Relaxed structures: WCrB8

One point defect at a time was put into WCrB8: B vacancy (site 2 of 4); B vacancy (site 3 of 4); O interstitial. The perfect cell has 30 atoms. Its lattice was held, and the atoms relaxed.

A neutral B vacancy (site 2 of 4) in WCrB8 (C2/m), 30-atom cell, relaxed in PBEsol (VASP):
29
Lattice="-3.72 -4.3557 0.0114 -3.72 4.3557 0.0114 1.0788 0 -7.327" pbc="T T T"
Cr -2.59 -1.5 -7.297
Cr -2.59 1.5 -7.297
B -4.726 -1.458 -6.832
B -1 0 -6.848
B -4.726 1.458 -6.832
B -2.318 -2.927 -5.693
B -2.337 0 -5.71
B -2.318 2.927 -5.693
B -3.499 -1.436 -5.446
B 0.23 0 -5.427
B -3.499 1.436 -5.446
B -4.823 -1.443 -4.252
B -4.823 1.443 -4.252
B -1.103 0 -4.243
W -3.183 -2.9 -3.656
W -3.183 2.9 -3.656
W -3.182 0 -3.648
B -1.538 -1.448 -3.009
B -5.26 0 -2.998
B -1.538 1.448 -3.009
B -2.932 -1.425 -1.889
B -6.546 0 -1.852
B -2.932 1.425 -1.889
B -3.965 -2.924 -1.598
B -4.107 0 -1.591
B -3.965 2.924 -1.598
B -1.639 -1.475 -0.541
B -1.639 1.475 -0.541
Cr -0.064 0 0

A neutral B vacancy (site 3 of 4) in WCrB8 (C2/m), 30-atom cell, relaxed in PBEsol (VASP):
29
Lattice="-3.72 -4.3557 0.0114 -3.72 4.3557 0.0114 1.0788 0 -7.327" pbc="T T T"
Cr -2.635 -1.461 -7.313
Cr 1.069 0 -7.313
Cr -2.635 1.461 -7.313
B -4.714 -1.456 -6.755
B -1.003 0 -6.826
B -4.714 1.456 -6.755
B -2.367 -2.909 -5.697
B -2.319 0 -5.672
B -2.367 2.909 -5.697
B -3.429 -1.445 -5.421
B 0.211 0 -5.407
B -3.429 1.445 -5.421
B -4.806 -1.58 -4.416
B -4.806 1.58 -4.416
B -1.145 0 -4.19
W -3.15 -2.903 -3.655
W -3.25 0 -3.65
W -3.15 2.903 -3.655
B -1.544 -1.432 -3.003
B -1.544 1.432 -3.003
B -2.952 -1.448 -1.901
B -2.952 1.448 -1.901
B -6.52 0 -1.849
B -3.978 -2.933 -1.608
B -3.978 2.933 -1.608
B -4.053 0 -1.548
B -1.643 -1.452 -0.531
B -5.371 0 -0.481
B -1.643 1.452 -0.531

A neutral O interstitial in WCrB8 (C2/m), 30-atom cell, relaxed in PBEsol (VASP):
31
Lattice="-3.72 -4.3557 0.0114 -3.72 4.3557 0.0114 1.0788 0 -7.327" pbc="T T T"
Cr -2.713 -1.355 -7.308
Cr -2.714 4.257 -7.308
Cr -2.418 1.452 -7.246
B -4.722 -1.397 -6.819
B -1.002 -0.054 -6.829
B -4.868 1.457 -6.26
B -2.667 -2.904 -5.716
B -2.289 -0.007 -5.651
B -2.288 2.912 -5.65
B -3.565 -1.384 -5.395
B 0.157 -0.068 -5.407
B -3.327 1.452 -5.335
B -4.789 1.451 -4.423
B -4.827 -1.416 -4.168
B -1.107 -0.035 -4.182
W -3.182 -2.904 -3.646
W -3.177 -0.001 -3.618
W -3.177 2.904 -3.618
B -1.537 1.452 -3.059
B -1.556 -1.471 -2.89
B -5.275 0.019 -2.88
B -3.012 -1.465 -1.899
B -6.732 0.012 -1.888
B -2.84 1.452 -1.873
B -4.062 -2.904 -1.607
B -3.912 0.005 -1.598
B -3.912 2.898 -1.598
B -1.696 -1.426 -0.737
B -5.416 -0.027 -0.725
B -1.589 1.451 -0.451
O -5.379 1.451 -0.235
